Relaxed structures: Mg2Zn

Films of Mg2Zn with (101) faces were cut to different thicknesses. Each has the bulk's composition, and bare surfaces. The in-plane lattice was held at the bulk's, and all atoms relaxed.

Mg2Zn (I4/mmm), relaxed in PBE (VASP):
{"group": "I4/mmm", "cell": {"a": 3.163, "c": 11.806}, "sites": [["Mg", "4e", 0, 0, 0.3479], ["Zn", "2a", 0, 0, 0]]}

The (101) surface of Mg2Zn (I4/mmm), 6.2 Å film, relaxed in PBE (VASP):
6
Lattice="6.3108 0.0979 0 -0.8399 3.0493 0 0 0 18.2738" pbc="T T F"
Mg 0.718 1.838 6.604
Zn 4.518 2.885 7.479
Mg 2.93 0.807 8.595
Mg -0.14 1.602 9.679
Zn 3.742 2.671 10.795
Mg 2.071 0.57 11.67

The (101) surface of Mg2Zn (I4/mmm), 9.3 Å film, relaxed in PBE (VASP):
9
Lattice="6.3108 0.0979 0 -0.8399 3.0493 0 0 0 21.381" pbc="T T F"
Mg 0.686 1.829 6.528
Zn 4.506 2.881 7.486
Mg 2.873 0.791 8.575
Mg -0.135 1.603 9.614
Zn 3.683 2.655 10.691
Mg 2.03 0.559 11.767
Mg 5.333 1.469 12.806
Zn 2.86 2.428 13.895
Mg 1.21 0.333 14.854

The (101) surface of Mg2Zn (I4/mmm), 12.4 Å film, relaxed in PBE (VASP):
12
Lattice="6.3108 0.0979 0 -0.8399 3.0493 0 0 0 24.4883" pbc="T T F"
Mg 0.666 1.824 6.634
Zn 4.443 2.864 7.508
Mg 2.855 0.786 8.681
Mg -0.236 1.575 9.639
Zn 3.616 2.636 10.83
Mg 1.922 0.53 11.726
Mg 5.39 1.485 12.762
Zn 2.856 2.427 13.659
Mg 1.238 0.341 14.85
Mg 4.457 1.228 15.807
Zn 2.029 2.199 16.981
Mg 0.335 0.092 17.854

The (101) surface of Mg2Zn (I4/mmm), 15.5 Å film, relaxed in PBE (VASP):
15
Lattice="6.3108 0.0979 0 -0.8399 3.0493 0 0 0 27.5955" pbc="T T F"
Mg 0.591 1.803 6.645
Zn 4.392 2.85 7.536
Mg 2.786 0.767 8.677
Mg -0.267 1.567 9.671
Zn 3.546 2.617 10.792
Mg 1.906 0.525 11.801
Mg 5.282 1.455 12.754
Zn 2.789 2.409 13.798
Mg 1.136 0.313 14.842
Mg 4.512 1.243 15.795
Zn 2.032 2.2 16.803
Mg 0.375 0.103 17.925
Mg 3.633 1.001 18.919
Zn 1.186 1.967 20.059
Mg 4.988 3.014 20.95
